Relaxed structures: ZrSi2

Hydrostatic pressure was applied to ZrSi2. The atoms and the lattice relaxed at each pressure.

ZrSi2 (Cmcm), at 3 GPa, relaxed in r2SCAN (our DFT code):
{"group": "Cmcm", "cell": {"a": 3.666, "b": 14.697, "c": 3.647}, "sites": [["Si", "4c", 0, 0.2503, 0.25], ["Si", "4c", 0, 0.4478, 0.75], ["Zr", "4c", 0, 0.1055, 0.75]]}

ZrSi2 (Cmcm), at 3 GPa, relaxed in PBEsol (our DFT code):
{"group": "Cmcm", "cell": {"a": 3.653, "b": 14.416, "c": 3.637}, "sites": [["Si", "4c", 0, 0.2502, 0.25], ["Si", "4c", 0, 0.4455, 0.75], ["Zr", "4c", 0, 0.1044, 0.75]]}

ZrSi2 (Cmcm), at 3 GPa, relaxed in MS-PBEl (VASP):
{"group": "Cmcm", "cell": {"a": 3.677, "b": 14.599, "c": 3.65}, "sites": [["Si", "4c", 0, 0.2504, 0.75], ["Si", "4c", 0, 0.4463, 0.25], ["Zr", "4c", 0, 0.105, 0.25]]}

ZrSi2 (Cmcm), at 3 GPa, relaxed in HSE06 (our DFT code):
{"group": "Cmcm", "cell": {"a": 3.653, "b": 14.601, "c": 3.642}, "sites": [["Si", "4c", 0, 0.25, 0.25], ["Si", "4c", 0, 0.4467, 0.75], ["Zr", "4c", 0, 0.1053, 0.75]]}

ZrSi2 (Cmcm), at 6 GPa, relaxed in r2SCAN (our DFT code):
{"group": "Cmcm", "cell": {"a": 3.645, "b": 14.547, "c": 3.629}, "sites": [["Si", "4c", 0, 0.2502, 0.75], ["Si", "4c", 0, 0.4473, 0.25], ["Zr", "4c", 0, 0.1051, 0.25]]}

ZrSi2 (Cmcm), at 6 GPa, relaxed in PBEsol (our DFT code):
{"group": "Cmcm", "cell": {"a": 3.633, "b": 14.274, "c": 3.62}, "sites": [["Si", "4c", 0, 0.2502, 0.75], ["Si", "4c", 0, 0.445, 0.25], ["Zr", "4c", 0, 0.1041, 0.25]]}

ZrSi2 (Cmcm), at 6 GPa, relaxed in MS-PBEl (VASP):
{"group": "Cmcm", "cell": {"a": 3.656, "b": 14.452, "c": 3.632}, "sites": [["Si", "4c", 0, 0.2504, 0.75], ["Si", "4c", 0, 0.4458, 0.25], ["Zr", "4c", 0, 0.1047, 0.25]]}

ZrSi2 (Cmcm), at 6 GPa, relaxed in HSE06 (our DFT code):
{"group": "Cmcm", "cell": {"a": 3.634, "b": 14.444, "c": 3.626}, "sites": [["Si", "4c", 0, 0.2499, 0.25], ["Si", "4c", 0, 0.4461, 0.75], ["Zr", "4c", 0, 0.1048, 0.75]]}

ZrSi2 (Cmcm), at 9 GPa, relaxed in r2SCAN (our DFT code):
{"group": "Cmcm", "cell": {"a": 3.627, "b": 14.413, "c": 3.612}, "sites": [["Si", "4c", 0, 0.2502, 0.25], ["Si", "4c", 0, 0.4468, 0.75], ["Zr", "4c", 0, 0.1047, 0.75]]}

ZrSi2 (Cmcm), at 9 GPa, relaxed in PBEsol (our DFT code):
{"group": "Cmcm", "cell": {"a": 3.615, "b": 14.14, "c": 3.605}, "sites": [["Si", "4c", 0, 0.2502, 0.75], ["Si", "4c", 0, 0.4445, 0.25], ["Zr", "4c", 0, 0.1037, 0.25]]}

ZrSi2 (Cmcm), at 9 GPa, relaxed in MS-PBEl (VASP):
{"group": "Cmcm", "cell": {"a": 3.636, "b": 14.314, "c": 3.615}, "sites": [["Si", "4c", 0, 0.2504, 0.25], ["Si", "4c", 0, 0.4453, 0.75], ["Zr", "4c", 0, 0.1043, 0.75]]}

ZrSi2 (Cmcm), at 9 GPa, relaxed in HSE06 (our DFT code):
{"group": "Cmcm", "cell": {"a": 3.617, "b": 14.31, "c": 3.609}, "sites": [["Si", "4c", 0, 0.2499, 0.75], ["Si", "4c", 0, 0.4456, 0.25], ["Zr", "4c", 0, 0.1045, 0.25]]}

ZrSi2 (Cmcm), at 12 GPa, relaxed in r2SCAN (our DFT code):
{"group": "Cmcm", "cell": {"a": 3.609, "b": 14.288, "c": 3.596}, "sites": [["Si", "4c", 0, 0.2502, 0.25], ["Si", "4c", 0, 0.4463, 0.75], ["Zr", "4c", 0, 0.1044, 0.75]]}

ZrSi2 (Cmcm), at 12 GPa, relaxed in PBEsol (our DFT code):
{"group": "Cmcm", "cell": {"a": 3.598, "b": 14.017, "c": 3.59}, "sites": [["Si", "4c", 0, 0.2502, 0.25], ["Si", "4c", 0, 0.444, 0.75], ["Zr", "4c", 0, 0.1034, 0.75]]}

ZrSi2 (Cmcm), at 12 GPa, relaxed in LDA (GPAW):
{"group": "Cmcm", "cell": {"a": 3.578, "b": 13.96, "c": 3.57}, "sites": [["Si", "4c", 0, 0.2501, 0.75], ["Si", "4c", 0, 0.4441, 0.25], ["Zr", "4c", 0, 0.1035, 0.25]]}

ZrSi2 (Cmcm), at 12 GPa, relaxed in MS-PBEl (VASP):
{"group": "Cmcm", "cell": {"a": 3.619, "b": 14.179, "c": 3.601}, "sites": [["Si", "4c", 0, 0.2503, 0.25], ["Si", "4c", 0, 0.4448, 0.75], ["Zr", "4c", 0, 0.1039, 0.75]]}

ZrSi2 (Cmcm), at 12 GPa, relaxed in HSE06 (our DFT code):
{"group": "Cmcm", "cell": {"a": 3.601, "b": 14.188, "c": 3.593}, "sites": [["Si", "4c", 0, 0.25, 0.25], ["Si", "4c", 0, 0.4452, 0.75], ["Zr", "4c", 0, 0.1042, 0.75]]}
